Computed properties of Na3LiI4 (R-3m)

Na3LiI4 was modelled from Ag3CuCl4 (R-3m; itself made from AgCl by substitution) by replacing Cl by I, then replacing Ag by Na, then replacing Cu by Li.

The geometry is from PBE (420 eV cutoff) under symmetry constraints. Single-point runs followed with the hybrid PBE0+D3(BJ)-ATM. Values from the machine-learned potential PET-MAD-S 1.6 follow a separate relaxation.

Computing times, on virtual CPUs of a shared Intel Xeon (Granite Rapids) server
Method | k-points | One run
PBE | 7×7×7 | 2 min on 1 CPU
PBE0+D3(BJ)-ATM | 4×4×4 | 5 min on 2 CPUs
PET-MAD-S 1.6 | n/a | under 1 s on 1 CPU
One run is the wall time to compute the 8-atom cell from scratch, at fixed geometry with those k-points, plus any analysis of its bands, orbitals and charges, which differs between methods.

Spin-orbit coupling is left out of the properties listed below, though the crystal holds I. The formation energy's elemental references include the I2 molecule.

Property | Method and value
Band gap (eV) | PBE gives 3.67, PBE0+D3(BJ)-ATM gives 5.36
Formation energy (eV/atom) | PBE gives −1.350, PET-MAD-S 1.6 gives −1.577
Volume per atom (Å³) | PBE gives 32.86, PET-MAD-S 1.6 gives 31.50
Bulk modulus (GPa) | PBE gives 16, PET-MAD-S 1.6 gives 19
Harmonic-mean electron mass (m_e) | PBE gives 0.279

In PBE the gap is direct; the valence edge is mainly I p; the conduction edge is mainly Na s and I s.

At 0 K, PBE finds no imaginary vibration at the zone centre.

data_Na3LiI4
_symmetry_space_group_name_H-M 'R-3m'
_symmetry_Int_Tables_number 166
_cell_length_a 4.517
_cell_length_b 4.517
_cell_length_c 44.645
_cell_angle_alpha 90
_cell_angle_beta 90
_cell_angle_gamma 120
loop_
_atom_site_label
_atom_site_fract_x
_atom_site_fract_y
_atom_site_fract_z
I1 0 0 0.3706
I2 0 0 0.1237
Li1 0 0 0
Na1 0 0 0.2526
Na2 0 0 0.5

Na has 6 I at 3.24 to 3.25 Å; Li has 6 I at 3.09 Å.